Relaxed structures: ZnGeTi2O6

Biaxial strain was applied to ZnGeTi2O6 in the (0001) plane. Positive strain is tensile. Indices refer to the conventional cell of the ordered crystal (R3). The atoms and the rest of the lattice relaxed, so that the only stress is the imposed one.

ZnGeTi2O6 (R3), relaxed in r2SCAN:
{"group": "R3", "cell": {"a": 5.139, "c": 14.503}, "sites": [["Ge", "3a", 0, 0, 0.3685], ["O", "9b", 0.0135, 0.6241, 0.4225], ["O", "9b", 0.0219, 0.3421, 0.9071], ["Ti", "3a", 0, 0, 0.1515], ["Ti", "3a", 0, 0, 0.8528], ["Zn", "3a", 0, 0, 0.6381]]}

ZnGeTi2O6 (R3), -1% biaxial strain in the (0001) plane, relaxed in r2SCAN:
{"group": "R3", "cell": {"a": 5.089, "c": 14.79}, "sites": [["Ge", "3a", 0, 0, 0.6291], ["O", "9b", 0.0076, 0.3517, 0.4283], ["O", "9b", 0.0478, 0.7018, 0.9098], ["Ti", "3a", 0, 0, 0.1483], ["Ti", "3a", 0, 0, 0.8462], ["Zn", "3a", 0, 0, 0.3622]]}

ZnGeTi2O6 (R3), -1% biaxial strain in the (0001) plane, relaxed in PBE:
{"group": "R3", "cell": {"a": 5.142, "c": 14.814}, "sites": [["Ge", "3a", 0, 0, 0.3661], ["O", "9b", 0.013, 0.6259, 0.4236], ["O", "9b", 0.0239, 0.342, 0.9073], ["Ti", "3a", 0, 0, 0.1511], ["Ti", "3a", 0, 0, 0.8528], ["Zn", "3a", 0, 0, 0.6372]]}

ZnGeTi2O6 (R3), -2% biaxial strain in the (0001) plane, relaxed in r2SCAN:
{"group": "R3", "cell": {"a": 5.037, "c": 15.071}, "sites": [["Ge", "3a", 0, 0, 0.6277], ["O", "9b", 0.0072, 0.3495, 0.4298], ["O", "9b", 0.0412, 0.6956, 0.9089], ["Ti", "3a", 0, 0, 0.1494], ["Ti", "3a", 0, 0, 0.8443], ["Zn", "3a", 0, 0, 0.3626]]}

ZnGeTi2O6 (R3), -2% biaxial strain in the (0001) plane, relaxed in PBE:
{"group": "R3", "cell": {"a": 5.09, "c": 15.054}, "sites": [["Ge", "3a", 0, 0, 0.6319], ["O", "9b", 0.0083, 0.3548, 0.4275], ["O", "9b", 0.0478, 0.702, 0.9092], ["Ti", "3a", 0, 0, 0.1481], ["Ti", "3a", 0, 0, 0.8471], ["Zn", "3a", 0, 0, 0.3628]]}

ZnGeTi2O6 (R3), -3% biaxial strain in the (0001) plane, relaxed in r2SCAN:
{"group": "R3", "cell": {"a": 4.986, "c": 15.347}, "sites": [["Ge", "3a", 0, 0, 0.3733], ["O", "9b", 0.0119, 0.6425, 0.4253], ["O", "9b", 0.0149, 0.3406, 0.9025], ["Ti", "3a", 0, 0, 0.1571], ["Ti", "3a", 0, 0, 0.8495], ["Zn", "3a", 0, 0, 0.6367]]}

ZnGeTi2O6 (R3), -3% biaxial strain in the (0001) plane, relaxed in PBE:
{"group": "R3", "cell": {"a": 5.038, "c": 15.303}, "sites": [["Ge", "3a", 0, 0, 0.6305], ["O", "9b", 0.0083, 0.353, 0.4288], ["O", "9b", 0.0428, 0.6972, 0.9085], ["Ti", "3a", 0, 0, 0.149], ["Ti", "3a", 0, 0, 0.8455], ["Zn", "3a", 0, 0, 0.3629]]}

ZnGeTi2O6 (R3), -3% biaxial strain in the (0001) plane, other dimensions held, relaxed in r2SCAN:
{"group": "R3", "cell": {"a": 4.986, "c": 14.496}, "sites": [["Ge", "3a", 0, 0, 0.3667], ["O", "9b", 0.0149, 0.6326, 0.4214], ["O", "9b", 0.0202, 0.3447, 0.9072], ["Ti", "3a", 0, 0, 0.1532], ["Ti", "3a", 0, 0, 0.8521], ["Zn", "3a", 0, 0, 0.642]]}

ZnGeTi2O6 (R3), -3% biaxial strain in the (0001) plane, other dimensions held, relaxed in PBE:
{"group": "R3", "cell": {"a": 5.038, "c": 14.606}, "sites": [["Ge", "3a", 0, 0, 0.6364], ["O", "9b", 0.0119, 0.3578, 0.4248], ["O", "9b", 0.0539, 0.7056, 0.9114], ["Ti", "3a", 0, 0, 0.1474], ["Ti", "3a", 0, 0, 0.8486], ["Zn", "3a", 0, 0, 0.3589]]}
